Relaxed structures: In2PAs

The amount of Sn in In2PAs was varied, by putting it in place of one In atom (site 6 of 6) in cells of 24 and 12 atoms. In each cell the atoms and the lattice relaxed.

In2PAs (Cm), relaxed in PBE (VASP):
{"group": "Cm", "cell": {"a": 22.312, "b": 4.294, "c": 7.442, "beta": 109.47}, "sites": [["As", "2a", 0.1247, 0, 0.1228], ["As", "2a", 0.2913, 0, 0.6248], ["As", "2a", 0.4585, 0, 0.1286], ["In", "2a", 0.002, 0.5, 0.5099], ["In", "2a", 0.1642, 0, 0.5029], ["In", "2a", 0.1691, 0.5, 0.998], ["In", "2a", 0.3322, 0, 0.005], ["In", "2a", 0.3346, 0.5, 0.4942], ["In", "2a", 0.498, 0.5, 0.9891], ["P", "2a", 0.1252, 0.5, 0.6285], ["P", "2a", 0.292, 0.5, 0.1249], ["P", "2a", 0.4583, 0.5, 0.6211]]}

In2PAs (Cm), relaxed in PBE+D3(BJ) (SIESTA):
{"group": "Cm", "cell": {"a": 22.158, "b": 4.269, "c": 7.389, "beta": 109.44}, "sites": [["As", "2a", 0.1246, 0, 0.1224], ["As", "2a", 0.2913, 0, 0.6247], ["As", "2a", 0.4586, 0, 0.129], ["In", "2a", 0.002, 0.5, 0.5102], ["In", "2a", 0.1642, 0, 0.5024], ["In", "2a", 0.1691, 0.5, 0.9983], ["In", "2a", 0.3322, 0, 0.0051], ["In", "2a", 0.3345, 0.5, 0.4946], ["In", "2a", 0.4978, 0.5, 0.9894], ["P", "2a", 0.1254, 0.5, 0.6283], ["P", "2a", 0.292, 0.5, 0.1249], ["P", "2a", 0.4582, 0.5, 0.6208]]}

Sn substituting for In (site 6 of 6) in In2PAs (Cm), 8.33% Sn, relaxed in PBE (VASP):
24
Lattice="0.0092 8.6269 0.0226 2.4921 4.2977 -7.0376 -11.1879 -2.1687 -0.0028" pbc="T T T"
As -4.135 4.271 -6.743
As -4.119 8.638 -6.704
In -1.596 4.308 -5.804
In -1.578 8.616 -5.788
As -8.299 4.277 -5.553
As -8.299 8.601 -5.54
In -5.811 4.315 -4.628
In -5.812 8.593 -4.612
P -1.26 2.146 -4.377
P -1.241 6.455 -4.364
In 1.182 2.14 -3.487
In 1.2 6.471 -3.469
P -5.395 2.135 -3.233
P -5.373 6.45 -3.22
In -2.926 2.149 -2.379
In -2.92 6.459 -2.378
P -9.502 2.129 -2.071
P -9.525 6.45 -2.068
In -7.06 6.461 -1.256
Sn -7.035 2.172 -1.205
As -2.46 4.303 -0.885
As -2.467 8.614 -0.876
In -11.118 2.144 -0.025
In -11.123 6.456 -0.032

Sn substituting for In (site 6 of 6) in In2PAs (Cm), 8.33% Sn, relaxed in PBE+D3(BJ) (SIESTA):
24
Lattice="0.0101 8.5758 0.024 2.4762 4.2712 -6.9921 -11.1248 -2.157 -0.0067" pbc="T T T"
As -4.109 4.237 -6.699
As -4.09 8.599 -6.652
In -1.589 4.28 -5.77
In -1.567 8.565 -5.751
As -8.256 4.249 -5.517
As -8.256 8.546 -5.505
In -5.779 4.286 -4.604
In -5.781 8.542 -4.586
P -1.254 2.132 -4.35
P -1.239 6.415 -4.338
In 1.173 2.126 -3.463
In 1.187 6.43 -3.446
P -5.362 2.12 -3.219
P -5.343 6.409 -3.202
In -2.911 2.135 -2.365
In -2.905 6.421 -2.361
P -9.453 2.113 -2.067
P -9.469 6.408 -2.059
Sn -6.995 2.165 -1.194
In -7.02 6.423 -1.247
As -2.445 4.276 -0.88
As -2.45 8.561 -0.869
In -11.054 2.13 -0.03
In -11.057 6.417 -0.032

Sn substituting for In (site 6 of 6) in In2PAs (Cm), 16.7% Sn, relaxed in PBE (VASP):
12
Lattice="0.0007 4.3478 0.0028 -2.4969 0.0042 7.0595 11.2283 -2.1721 -0.004" pbc="T T T"
As 4.597 2.179 0.325
In 7.155 2.179 1.251
As 0.391 2.172 1.477
In 2.879 2.177 2.414
P 7.469 0.004 2.669
In 9.919 0.002 3.554
P 3.332 0.001 3.805
In 5.805 0.003 4.667
P -0.84 0 4.961
Sn 1.648 0.01 5.824
As 6.244 2.177 6.155
In -2.444 0.002 7.015
